Relaxed structures: Sc6As2S

In Sc6As2S, a fraction x of the Sc atoms was replaced by La. Every composition used one cell of 9 atoms with 6 of these sites, and the atoms and the lattice relaxed.

Sc6As2S (C2/m), relaxed in PBEsol (our DFT code):
{"group": "C2/m", "cell": {"a": 11.13, "b": 3.712, "c": 8.565, "beta": 90.01}, "sites": [["As", "4i", 0.2485, 0.5, 0.2523], ["S", "2a", 0, 0, 0], ["Sc", "4i", 0.0667, 0, 0.2754], ["Sc", "4i", 0.1414, 0.5, 0.5533], ["Sc", "4i", 0.143, 0.5, 0.9425]]}

Sc6As2S (C2/m), relaxed in BEEF-vdW (VASP):
{"group": "C2/m", "cell": {"a": 11.29, "b": 3.755, "c": 8.681, "beta": 90.41}, "sites": [["As", "4i", 0.2474, 0.5, 0.2508], ["S", "2a", 0, 0, 0], ["Sc", "4i", 0.0653, 0, 0.2775], ["Sc", "4i", 0.1417, 0.5, 0.5531], ["Sc", "4i", 0.1431, 0.5, 0.9404]]}

Sc6As2S (C2/m), relaxed in r2SCAN+rVV10 (our DFT code):
{"group": "C2/m", "cell": {"a": 11.238, "b": 3.742, "c": 8.627, "beta": 90.28}, "sites": [["As", "4i", 0.2479, 0.5, 0.2497], ["S", "2a", 0, 0, 0], ["Sc", "4i", 0.0663, 0, 0.2766], ["Sc", "4i", 0.1426, 0.5, 0.9413], ["Sc", "4i", 0.1434, 0.5, 0.5534]]}

Sc6As2S (C2/m), relaxed in HSE06 (our DFT code):
{"group": "C2/m", "cell": {"a": 11.304, "b": 3.738, "c": 8.65, "beta": 90.53}, "sites": [["As", "4i", 0.248, 0.5, 0.2467], ["S", "2a", 0, 0, 0], ["Sc", "4i", 0.0682, 0, 0.2757], ["Sc", "4i", 0.1419, 0.5, 0.9406], ["Sc", "4i", 0.1449, 0.5, 0.5533]]}

Sc6As2S (C2/m), relaxed in optB88-vdW (SIESTA):
{"group": "C2/m", "cell": {"a": 11.219, "b": 3.75, "c": 8.694, "beta": 90.75}, "sites": [["As", "4i", 0.2475, 0.5, 0.2506], ["S", "2a", 0, 0, 0], ["Sc", "4i", 0.0637, 0, 0.2783], ["Sc", "4i", 0.1411, 0.5, 0.5526], ["Sc", "4i", 0.1433, 0.5, 0.9396]]}

La2Sc4As2S (Cm), relaxed in PBEsol (our DFT code):
{"group": "Cm", "cell": {"a": 12.281, "b": 3.809, "c": 8.88, "beta": 92.03}, "sites": [["As", "2a", 0.2383, 0.5, 0.2458], ["As", "2a", 0.2684, 0, 0.7491], ["La", "2a", 0.1265, 0.5, 0.924], ["La", "2a", 0.38, 0, 0.4418], ["S", "2a", 0.4741, 0.5, 0.0189], ["Sc", "2a", 0.0847, 0, 0.2632], ["Sc", "2a", 0.1632, 0.5, 0.5544], ["Sc", "2a", 0.3422, 0, 0.0598], ["Sc", "2a", 0.4226, 0.5, 0.743]]}

La2Sc4As2S (Cm), relaxed in r2SCAN+rVV10 (our DFT code):
{"group": "Cm", "cell": {"a": 12.355, "b": 3.853, "c": 9.036, "beta": 92.64}, "sites": [["As", "2a", 0.2408, 0.5, 0.2434], ["As", "2a", 0.2667, 0, 0.7523], ["La", "2a", 0.1268, 0.5, 0.924], ["La", "2a", 0.3789, 0, 0.4451], ["S", "2a", 0.4741, 0.5, 0.0164], ["Sc", "2a", 0.0872, 0, 0.26], ["Sc", "2a", 0.1628, 0.5, 0.5539], ["Sc", "2a", 0.3437, 0, 0.062], ["Sc", "2a", 0.419, 0.5, 0.743]]}

La3Sc3As2S (Cm), relaxed in PBEsol (our DFT code) (doubtful: the cells may differ in a second way, such as a distortion that only some of them made, so their differences needn't come from the stated change):
{"group": "Cm", "cell": {"a": 11.413, "b": 3.935, "c": 9.885, "beta": 94.06}, "sites": [["As", "2a", 0.224, 0, 0.2903], ["As", "2a", 0.2747, 0.5, 0.6987], ["La", "2a", 0.0625, 0, 0.7136], ["La", "2a", 0.3456, 0, 0.9319], ["La", "2a", 0.4336, 0.5, 0.2674], ["S", "2a", 0.026, 0, 0.9997], ["Sc", "2a", 0.1384, 0.5, 0.4488], ["Sc", "2a", 0.1396, 0.5, 0.1074], ["Sc", "2a", 0.3556, 0, 0.5422]]}

La3Sc3As2S (Cm), relaxed in BEEF-vdW (VASP) (doubtful: the cells may differ in a second way, such as a distortion that only some of them made, so their differences needn't come from the stated change):
{"group": "Cm", "cell": {"a": 11.553, "b": 4.01, "c": 10.078, "beta": 93.92}, "sites": [["As", "2a", 0.2252, 0, 0.2934], ["As", "2a", 0.2715, 0.5, 0.7011], ["La", "2a", 0.0582, 0, 0.7048], ["La", "2a", 0.3444, 0, 0.9339], ["La", "2a", 0.434, 0.5, 0.2647], ["S", "2a", 0.0356, 0, 0.9949], ["Sc", "2a", 0.1372, 0.5, 0.4485], ["Sc", "2a", 0.1419, 0.5, 0.1139], ["Sc", "2a", 0.352, 0, 0.5448]]}

La3Sc3As2S (Cm), relaxed in r2SCAN+rVV10 (our DFT code) (doubtful: the cells may differ in a second way, such as a distortion that only some of them made, so their differences needn't come from the stated change):
{"group": "Cm", "cell": {"a": 11.53, "b": 3.982, "c": 10.033, "beta": 94.52}, "sites": [["As", "2a", 0.2233, 0, 0.2967], ["As", "2a", 0.2723, 0.5, 0.6985], ["La", "2a", 0.0599, 0, 0.7069], ["La", "2a", 0.3457, 0, 0.9322], ["La", "2a", 0.4323, 0.5, 0.2614], ["S", "2a", 0.0355, 0, 0.9953], ["Sc", "2a", 0.1351, 0.5, 0.4491], ["Sc", "2a", 0.1422, 0.5, 0.1143], ["Sc", "2a", 0.3536, 0, 0.5457]]}

La3Sc3As2S (Cm), relaxed in HSE06 (our DFT code) (doubtful: the cells may differ in a second way, such as a distortion that only some of them made, so their differences needn't come from the stated change):
{"group": "Cm", "cell": {"a": 11.562, "b": 4.0, "c": 10.069, "beta": 94.57}, "sites": [["As", "2a", 0.2242, 0, 0.2964], ["As", "2a", 0.2719, 0.5, 0.6991], ["La", "2a", 0.0606, 0, 0.7069], ["La", "2a", 0.3466, 0, 0.9313], ["La", "2a", 0.4319, 0.5, 0.2595], ["S", "2a", 0.036, 0, 0.996], ["Sc", "2a", 0.1346, 0.5, 0.4477], ["Sc", "2a", 0.1418, 0.5, 0.115], ["Sc", "2a", 0.3524, 0, 0.5483]]}

La3Sc3As2S (Cm), relaxed in optB88-vdW (SIESTA) (doubtful: the cells may differ in a second way, such as a distortion that only some of them made, so their differences needn't come from the stated change):
{"group": "Cm", "cell": {"a": 11.537, "b": 3.989, "c": 10.068, "beta": 93.8}, "sites": [["As", "2a", 0.2234, 0, 0.2948], ["As", "2a", 0.2736, 0.5, 0.697], ["La", "2a", 0.0598, 0, 0.7076], ["La", "2a", 0.3432, 0, 0.9341], ["La", "2a", 0.4343, 0.5, 0.2661], ["S", "2a", 0.034, 0, 0.9962], ["Sc", "2a", 0.1343, 0.5, 0.4496], ["Sc", "2a", 0.1413, 0.5, 0.1126], ["Sc", "2a", 0.356, 0, 0.5421]]}

La5ScAs2S (Cm), relaxed in PBEsol (our DFT code):
{"group": "Cm", "cell": {"a": 13.765, "b": 4.001, "c": 8.973, "beta": 90.42}, "sites": [["As", "2a", 0.2332, 0.5, 0.7478], ["As", "2a", 0.2771, 0, 0.2562], ["La", "2a", 0.0698, 0, 0.7047], ["La", "2a", 0.1459, 0.5, 0.0755], ["La", "2a", 0.1536, 0.5, 0.4257], ["La", "2a", 0.3584, 0, 0.9314], ["La", "2a", 0.436, 0.5, 0.2928], ["S", "2a", 0.0024, 0, 0.9976], ["Sc", "2a", 0.3236, 0, 0.5682]]}

La5ScAs2S (Cm), relaxed in r2SCAN+rVV10 (our DFT code):
{"group": "Cm", "cell": {"a": 13.875, "b": 4.072, "c": 9.129, "beta": 91.26}, "sites": [["As", "2a", 0.2316, 0.5, 0.749], ["As", "2a", 0.2797, 0, 0.2538], ["La", "2a", 0.0685, 0, 0.7069], ["La", "2a", 0.1465, 0.5, 0.0765], ["La", "2a", 0.1571, 0.5, 0.4208], ["La", "2a", 0.3567, 0, 0.9329], ["La", "2a", 0.437, 0.5, 0.2926], ["S", "2a", 0.0014, 0, 0.9976], ["Sc", "2a", 0.3215, 0, 0.5698]]}

La6As2S (C2/m), relaxed in PBEsol (our DFT code):
{"group": "C2/m", "cell": {"a": 13.96, "b": 4.064, "c": 9.155, "beta": 91.94}, "sites": [["As", "4i", 0.2219, 0.5, 0.7569], ["La", "4i", 0.0662, 0, 0.7193], ["La", "4i", 0.145, 0.5, 0.0756], ["La", "4i", 0.1599, 0.5, 0.4205], ["S", "2a", 0, 0, 0]]}

La6As2S (C2/m), relaxed in r2SCAN+rVV10 (our DFT code):
{"group": "C2/m", "cell": {"a": 14.08, "b": 4.126, "c": 9.348, "beta": 92.25}, "sites": [["As", "4i", 0.2199, 0.5, 0.7603], ["La", "4i", 0.0649, 0, 0.7202], ["La", "4i", 0.146, 0.5, 0.0762], ["La", "4i", 0.1625, 0.5, 0.4182], ["S", "2a", 0, 0, 0]]}

La6As2S (C2/m), relaxed in HSE06 (our DFT code):
{"group": "C2/m", "cell": {"a": 14.003, "b": 4.151, "c": 9.502, "beta": 92.21}, "sites": [["As", "4i", 0.222, 0.5, 0.7604], ["La", "4i", 0.0667, 0, 0.7258], ["La", "4i", 0.1461, 0.5, 0.0733], ["La", "4i", 0.1627, 0.5, 0.4183], ["S", "2a", 0, 0, 0]]}
